Relaxed structures: SnSi5Ge6

One point defect at a time was put into SnSi5Ge6: Ge vacancy (site 2 of 6); Ge vacancy (site 5 of 6). The perfect cell has 48 atoms. Its lattice was held, and the atoms relaxed.

A neutral Ge vacancy (site 5 of 6) in SnSi5Ge6 (P3m1), 48-atom cell, spin-polarized, relaxed in r2SCAN:
{"group": "P3m1", "cell": {"a": 7.944, "c": 19.753}, "sites": [["Ge", "1b", "1/3", "2/3", 0.5317], ["Ge", "1b", "1/3", "2/3", 0.6557], ["Ge", "1b", "1/3", "2/3", 0.9756], ["Ge", "1c", "2/3", "1/3", 0.0205], ["Ge", "1c", "2/3", "1/3", 0.4854], ["Ge", "3d", 0.167, 0.334, 0.0198], ["Ge", "3d", 0.1688, 0.3377, 0.484], ["Ge", "3d", 0.3138, 0.1569, 0.3029], ["Ge", "3d", 0.3311, 0.1655, 0.5273], ["Ge", "3d", 0.3331, 0.1665, 0.6531], ["Ge", "3d", 0.3337, 0.1668, 0.9761], ["Si", "1b", "1/3", "2/3", 0.1786], ["Si", "1b", "1/3", "2/3", 0.8532], ["Si", "1c", "2/3", "1/3", 0.1432], ["Si", "1c", "2/3", "1/3", 0.6938], ["Si", "1c", "2/3", "1/3", 0.8148], ["Si", "3d", 0.1661, 0.3323, 0.6947], ["Si", "3d", 0.1664, 0.3328, 0.8152], ["Si", "3d", 0.167, 0.3341, 0.143], ["Si", "3d", 0.333, 0.1665, 0.1809], ["Si", "3d", 0.3334, 0.1667, 0.8534], ["Sn", "1c", "2/3", "1/3", 0.3515], ["Sn", "3d", 0.2007, 0.4014, 0.3489]]}

A neutral Ge vacancy (site 5 of 6) in SnSi5Ge6 (P3m1), 48-atom cell, spin-polarized, relaxed in PBEsol:
{"group": "P3m1", "cell": {"a": 7.933, "c": 19.722}, "sites": [["Ge", "1b", "1/3", "2/3", 0.5314], ["Ge", "1b", "1/3", "2/3", 0.656], ["Ge", "1b", "1/3", "2/3", 0.9752], ["Ge", "1c", "2/3", "1/3", 0.021], ["Ge", "1c", "2/3", "1/3", 0.4848], ["Ge", "3d", 0.1676, 0.3352, 0.0205], ["Ge", "3d", 0.1691, 0.3381, 0.4829], ["Ge", "3d", 0.3107, 0.1553, 0.3019], ["Ge", "3d", 0.3305, 0.1652, 0.5268], ["Ge", "3d", 0.333, 0.1665, 0.653], ["Ge", "3d", 0.3331, 0.1666, 0.9766], ["Si", "1b", "1/3", "2/3", 0.1886], ["Si", "1b", "1/3", "2/3", 0.8527], ["Si", "1c", "2/3", "1/3", 0.1439], ["Si", "1c", "2/3", "1/3", 0.6939], ["Si", "1c", "2/3", "1/3", 0.8151], ["Si", "3d", 0.166, 0.332, 0.6947], ["Si", "3d", 0.1663, 0.3326, 0.8153], ["Si", "3d", 0.1702, 0.3403, 0.144], ["Si", "3d", 0.3311, 0.1655, 0.1797], ["Si", "3d", 0.3333, 0.1666, 0.8536], ["Sn", "1c", "2/3", "1/3", 0.3508], ["Sn", "3d", 0.2028, 0.4056, 0.3472]]}
